Relaxed structures: MgZn2O3

One point defect at a time was put into MgZn2O3: O vacancy (site 2 of 6); O vacancy (site 3 of 6); Mg vacancy (site 2 of 2). The perfect cell has 36 atoms. Its lattice was held, and the atoms relaxed.

A neutral O vacancy (site 2 of 6) in MgZn2O3 (P3m1), 36-atom cell, relaxed in PBEsol (Quantum ESPRESSO):
{"group": "P31m", "cell": {"a": 5.632, "c": 15.499}, "sites": [["Mg", "1a", 0, 0, 0.6685], ["Mg", "2b", "1/3", "2/3", 0.6756], ["Mg", "3c", 0, 0.3359, 0.5037], ["O", "1a", 0, 0, 0.2064], ["O", "1a", 0, 0, 0.5411], ["O", "2b", "1/3", "2/3", 0.2024], ["O", "2b", "1/3", "2/3", 0.5459], ["O", "2b", "1/3", "2/3", 0.8691], ["O", "3c", 0, 0.3241, 0.0339], ["O", "3c", 0, 0.3275, 0.7107], ["O", "3c", 0, 0.3355, 0.3746], ["Zn", "1a", 0, 0, 0.3348], ["Zn", "1a", 0, 0, 0.9791], ["Zn", "2b", "1/3", "2/3", 0.3314], ["Zn", "2b", "1/3", "2/3", 0.9979], ["Zn", "3c", 0, 0.302, 0.8383], ["Zn", "3c", 0, 0.3289, 0.1629]]}

A neutral O vacancy (site 3 of 6) in MgZn2O3 (P3m1), 36-atom cell, relaxed in PBEsol (Quantum ESPRESSO):
{"group": "P31m", "cell": {"a": 5.632, "c": 15.499}, "sites": [["Mg", "1a", 0, 0, 0.503], ["Mg", "2b", "1/3", "2/3", 0.4983], ["Mg", "3c", 0, 0.666, 0.6678], ["O", "1a", 0, 0, 0.0376], ["O", "1a", 0, 0, 0.7036], ["O", "2b", "1/3", "2/3", 0.041], ["O", "2b", "1/3", "2/3", 0.3703], ["O", "2b", "1/3", "2/3", 0.704], ["O", "3c", 0, 0.6664, 0.8718], ["O", "3c", 0, 0.6668, 0.539], ["O", "3c", 0, 0.67, 0.2077], ["Zn", "1a", 0, 0, 0.1653], ["Zn", "1a", 0, 0, 0.8326], ["Zn", "2b", "1/3", "2/3", 0.1707], ["Zn", "2b", "1/3", "2/3", 0.8324], ["Zn", "3c", 0, 0.6645, 0.0008], ["Zn", "3c", 0, 0.7, 0.3357]]}

A neutral Mg vacancy (site 2 of 2) in MgZn2O3 (P3m1), 36-atom cell, spin-polarized, relaxed in PBEsol (Quantum ESPRESSO):
{"group": "P31m", "cell": {"a": 5.632, "c": 15.499}, "sites": [["Mg", "2b", "1/3", "2/3", 0.6657], ["Mg", "3c", 0, 0.3395, 0.5], ["O", "1a", 0, 0, 0.2137], ["O", "1a", 0, 0, 0.5053], ["O", "1a", 0, 0, 0.8752], ["O", "2b", "1/3", "2/3", 0.2033], ["O", "2b", "1/3", "2/3", 0.539], ["O", "2b", "1/3", "2/3", 0.8762], ["O", "3c", 0, 0.3317, 0.0417], ["O", "3c", 0, 0.3453, 0.3699], ["O", "3c", 0, 0.3641, 0.7108], ["Zn", "1a", 0, 0, 0.0016], ["Zn", "1a", 0, 0, 0.3482], ["Zn", "2b", "1/3", "2/3", 0.0026], ["Zn", "2b", "1/3", "2/3", 0.3307], ["Zn", "3c", 0, 0.3266, 0.1696], ["Zn", "3c", 0, 0.3301, 0.8315]]}
